Relaxed structures: YbRh2

In YbRh2, one Rh atom in 16 was replaced by Ag, Ir or Pt. All runs used one cell of 24 atoms, in which the atoms and the lattice relaxed.

YbRh2 (Fd-3m), spin-polarized, relaxed in PBEsol:
{"group": "Fd-3m", "origin": 2, "cell": {"a": 7.408}, "sites": [["Rh", "16d", 0, 0, 0.5], ["Yb", "8a", 0.125, 0.125, 0.125]]}

Ag substituting for Rh in YbRh2 (Fd-3m), 1 in 16, spin-polarized, relaxed in PBEsol:
{"group": "R-3m", "cell": {"a": 10.513, "c": 12.869}, "sites": [["Ag", "3b", 0, 0, 0.5], ["Rh", "9d", 0, 0.5, 0.5], ["Rh", "18f", 0, 0.2491, 0], ["Rh", "18h", 0.0831, 0.1663, 0.6714], ["Yb", "6c", 0, 0, 0.1231], ["Yb", "18h", 0.0031, 0.5016, 0.8752]]}

Ir substituting for Rh in YbRh2 (Fd-3m), 1 in 16, spin-polarized, relaxed in PBEsol:
{"group": "R-3m", "cell": {"a": 10.482, "c": 12.829}, "sites": [["Ir", "3b", 0, 0, 0.5], ["Rh", "9d", 0, 0.5, 0.5], ["Rh", "18f", 0, 0.25, 0], ["Rh", "18h", 0.0835, 0.1671, 0.6661], ["Yb", "6c", 0, 0, 0.1252], ["Yb", "18h", 0.0002, 0.5001, 0.1251]]}
